Relaxed structures: FeCoSi

The outermost plane of Co on both faces of a (010) film of FeCoSi was replaced by Zr, Rh or Hf. The film has 24 atoms in its cell. They relaxed, at the in-plane lattice that an earlier step gave it.

A (010) film of FeCoSi, about 7 Å thick, spin-polarized, relaxed in PBEsol:
24
Lattice="7.0396 0 0 0 4.8015 0 0 0 18.5773" pbc="T T F"
Si 0.357 1.265 6.323
Co 2.733 1.261 6.305
Co 0.787 3.662 6.305
Si 3.163 3.665 6.323
Fe 5.277 0.104 6.536
Fe 5.283 2.504 6.536
Fe 1.748 0.01 8.217
Si 4.134 1.306 8.186
Fe 1.772 2.41 8.217
Si 6.426 3.707 8.186
Co 6.508 1.318 8.502
Co 4.051 3.719 8.502
Co 2.988 1.083 10.076
Co 0.531 3.483 10.076
Si 0.614 1.095 10.391
Fe 5.268 2.391 10.361
Si 2.906 3.495 10.391
Fe 5.292 4.792 10.361
Fe 1.757 2.297 12.041
Fe 1.763 4.698 12.041
Si 3.877 1.136 12.254
Co 6.252 1.14 12.272
Co 4.307 3.541 12.272
Si 6.683 3.537 12.254

A (010) film of FeCoSi, about 7 Å thick, spin-polarized, relaxed in r2SCAN (doubtful):
24
Lattice="7.0396 0 0 0 4.8015 0 0 0 18.5773" pbc="T T F"
Co 2.709 1.205 6.236
Co 0.811 3.606 6.236
Si 0.361 1.206 6.268
Si 3.159 3.607 6.268
Fe 5.282 0.003 6.505
Fe 5.277 2.404 6.505
Si 4.111 1.203 8.141
Si 6.448 3.604 8.141
Fe 1.759 0.002 8.207
Fe 1.761 2.403 8.207
Co 6.519 1.205 8.498
Co 4.04 3.606 8.498
Co 2.999 1.196 10.079
Co 0.52 3.596 10.079
Si 0.591 1.198 10.436
Fe 5.279 2.398 10.37
Si 2.929 3.599 10.436
Fe 5.281 4.799 10.37
Fe 1.762 2.398 12.073
Fe 1.758 4.799 12.073
Si 3.88 1.195 12.309
Co 6.229 1.195 12.341
Co 4.33 3.596 12.341
Si 6.679 3.595 12.309

A (010) film of FeCoSi, about 7 Å thick, with Zr for the outermost Co, spin-polarized, relaxed in PBEsol:
24
Lattice="7.0396 0 0 0 4.8015 0 0 0 18.9674" pbc="T T F"
Zr 2.916 1.349 5.855
Zr 0.604 3.749 5.855
Si 0.269 1.347 6.679
Si 3.251 3.748 6.679
Fe 5.259 0.227 6.795
Fe 5.301 2.627 6.795
Fe 1.705 0.056 8.23
Fe 1.815 2.457 8.23
Si 4.105 1.441 8.44
Si 6.455 3.842 8.44
Co 6.425 1.45 8.764
Co 4.135 3.851 8.764
Co 2.905 0.95 10.204
Co 0.615 3.351 10.204
Si 0.585 0.96 10.528
Si 2.935 3.36 10.528
Fe 5.224 2.345 10.738
Fe 5.335 4.746 10.738
Fe 1.739 2.174 12.172
Fe 1.781 4.575 12.172
Si 3.788 1.054 12.289
Si 6.771 3.455 12.289
Zr 6.435 1.052 13.113
Zr 4.124 3.453 13.113

A (010) film of FeCoSi, about 7 Å thick, with Zr for the outermost Co, spin-polarized, relaxed in r2SCAN (doubtful):
24
Lattice="7.0396 0 0 0 4.8015 0 0 0 18.9674" pbc="T T F"
Zr 2.829 1.202 5.723
Zr 0.69 3.603 5.723
Si 0.267 1.203 6.605
Si 3.253 3.603 6.605
Fe 5.28 0.002 6.699
Fe 5.279 2.403 6.699
Fe 1.759 0.001 8.301
Si 4.133 1.202 8.319
Fe 1.76 2.402 8.301
Si 6.427 3.602 8.319
Co 6.498 1.203 8.775
Co 4.061 3.604 8.775
Co 2.978 1.198 10.193
Co 0.542 3.599 10.193
Si 0.613 1.199 10.649
Si 2.907 3.6 10.649
Fe 5.279 2.399 10.666
Fe 5.28 4.8 10.666
Fe 1.76 2.399 12.268
Fe 1.76 4.8 12.268
Si 3.787 1.198 12.362
Si 6.773 3.599 12.362
Zr 6.349 1.198 13.245
Zr 4.21 3.599 13.245

A (010) film of FeCoSi, about 7 Å thick, with Rh for the outermost Co, spin-polarized, relaxed in PBEsol:
24
Lattice="7.0396 0 0 0 4.8015 0 0 0 18.9674" pbc="T T F"
Si 0.312 1.281 6.443
Rh 2.733 1.275 6.384
Rh 0.787 3.676 6.384
Si 3.208 3.682 6.443
Fe 5.28 0.12 6.716
Fe 5.279 2.521 6.716
Si 4.142 1.328 8.378
Si 6.418 3.728 8.378
Fe 1.739 0.007 8.495
Fe 1.781 2.407 8.495
Co 6.53 1.353 8.675
Co 4.03 3.754 8.675
Co 3.01 1.048 10.292
Co 0.51 3.448 10.292
Fe 5.259 2.394 10.472
Fe 5.301 4.795 10.472
Si 0.622 1.073 10.59
Si 2.898 3.474 10.59
Fe 1.76 2.28 12.252
Fe 1.759 4.681 12.252
Si 3.832 1.12 12.524
Si 6.728 3.521 12.524
Rh 6.253 1.126 12.584
Rh 4.306 3.526 12.584

A (010) film of FeCoSi, about 7 Å thick, with Rh for the outermost Co, spin-polarized, relaxed in r2SCAN (doubtful):
24
Lattice="7.0396 0 0 0 4.8015 0 0 0 18.9674" pbc="T T F"
Rh 2.721 1.201 6.317
Rh 0.798 3.602 6.317
Si 0.329 1.201 6.369
Si 3.19 3.602 6.369
Fe 5.28 0.001 6.674
Fe 5.28 2.402 6.674
Si 4.143 1.201 8.328
Si 6.416 3.602 8.328
Fe 1.76 0 8.448
Fe 1.76 2.4 8.448
Co 6.556 1.201 8.691
Co 4.004 3.602 8.691
Co 3.036 1.199 10.276
Co 0.484 3.6 10.276
Fe 5.279 0 10.52
Fe 5.28 2.401 10.52
Si 0.624 1.199 10.639
Si 2.896 3.6 10.639
Fe 1.76 2.4 12.293
Fe 1.76 4.801 12.293
Si 3.849 1.2 12.598
Si 6.71 3.6 12.598
Rh 6.241 1.2 12.65
Rh 4.318 3.6 12.65

A (010) film of FeCoSi, about 7 Å thick, with Hf for the outermost Co, spin-polarized, relaxed in PBEsol:
24
Lattice="7.0396 0 0 0 4.8015 0 0 0 18.9674" pbc="T T F"
Hf 2.878 1.344 5.942
Hf 0.641 3.745 5.942
Si 0.243 1.342 6.637
Si 3.277 3.743 6.637
Fe 5.264 0.215 6.793
Fe 5.296 2.615 6.793
Fe 1.697 0.035 8.241
Fe 1.823 2.435 8.241
Si 4.148 1.431 8.466
Si 6.411 3.832 8.466
Co 6.461 1.447 8.749
Co 4.099 3.847 8.749
Co 2.941 0.954 10.219
Co 0.579 3.355 10.219
Si 0.628 0.969 10.501
Si 2.891 3.37 10.501
Fe 5.216 2.366 10.726
Fe 5.343 4.767 10.726
Fe 1.744 2.186 12.175
Fe 1.776 4.587 12.175
Si 3.763 1.058 12.331
Si 6.796 3.459 12.331
Hf 6.398 1.056 13.026
Hf 4.161 3.457 13.026

A (010) film of FeCoSi, about 7 Å thick, with Hf for the outermost Co, spin-polarized, relaxed in r2SCAN (doubtful):
24
Lattice="7.0396 0 0 0 4.8015 0 0 0 18.9674" pbc="T T F"
Hf 2.815 1.202 5.807
Hf 0.705 3.603 5.807
Si 0.255 1.202 6.588
Si 3.265 3.603 6.588
Fe 5.28 0.002 6.691
Fe 5.279 2.402 6.691
Fe 1.76 0.001 8.304
Si 4.156 1.202 8.342
Fe 1.76 2.402 8.304
Si 6.403 3.603 8.342
Co 6.503 1.203 8.764
Co 4.057 3.604 8.764
Co 2.983 1.198 10.204
Co 0.537 3.598 10.204
Si 0.636 1.199 10.625
Si 2.883 3.6 10.625
Fe 5.279 2.4 10.664
Fe 5.28 4.801 10.664
Fe 1.76 2.399 12.276
Fe 1.76 4.8 12.276
Si 3.775 1.199 12.379
Si 6.785 3.599 12.379
Hf 6.335 1.198 13.16
Hf 4.225 3.599 13.16
